Relaxed structures: TaB

In TaB, a fraction x of the Ta atoms was replaced by V. Every composition used one cell of 8 atoms with 4 of these sites, and the atoms and the lattice relaxed.

Ta3VB4 (Cm), relaxed in PBEsol (VASP):
{"group": "Cm", "cell": {"a": 6.439, "b": 6.2, "c": 4.553, "beta": 110.7}, "sites": [["B", "2a", 0.0926, 0, 0.8825], ["B", "2a", 0.0994, 0.5, 0.8852], ["B", "4b", 0.1558, 0.2494, 0.1233], ["Ta", "2a", 0.4477, 0, 0.2919], ["Ta", "4b", 0.3013, 0.2503, 0.7049], ["V", "2a", 0.4461, 0.5, 0.2841]]}

TaVB2 (Pm), relaxed in r2SCAN (VASP):
{"group": "Pm", "cell": {"a": 3.174, "b": 3.062, "c": 4.485, "beta": 110.72}, "sites": [["B", "1a", 0.5555, 0, 0.1112], ["B", "1b", 0.4369, 0.5, 0.8733], ["Ta", "1b", 0.1502, 0.5, 0.3002], ["V", "1a", 0.8575, 0, 0.7153]]}

TaVB2 (Pm), relaxed in PBEsol (VASP):
{"group": "Pm", "cell": {"a": 3.158, "b": 3.051, "c": 4.465, "beta": 110.71}, "sites": [["B", "1a", 0.5556, 0, 0.1115], ["B", "1b", 0.4367, 0.5, 0.8731], ["Ta", "1b", 0.1503, 0.5, 0.3003], ["V", "1a", 0.8574, 0, 0.7151]]}

TaV3B4 (Cm), relaxed in PBEsol (VASP):
{"group": "Cm", "cell": {"a": 6.188, "b": 6.006, "c": 4.373, "beta": 110.72}, "sites": [["B", "2a", 0.3386, 0.5, 0.8678], ["B", "2a", 0.3489, 0, 0.8793], ["B", "4b", 0.4043, 0.2511, 0.1181], ["Ta", "2a", 0.2002, 0, 0.3024], ["V", "2a", 0.1983, 0.5, 0.2927], ["V", "4b", 0.0527, 0.2503, 0.7108]]}

VB (P21/m), relaxed in PBEsol (VASP):
{"group": "P2_1/m", "cell": {"a": 3.016, "b": 2.949, "c": 4.263, "beta": 110.71}, "sites": [["B", "2e", 0.437, 0.25, 0.8742], ["V", "2e", 0.1474, 0.25, 0.2952]]}
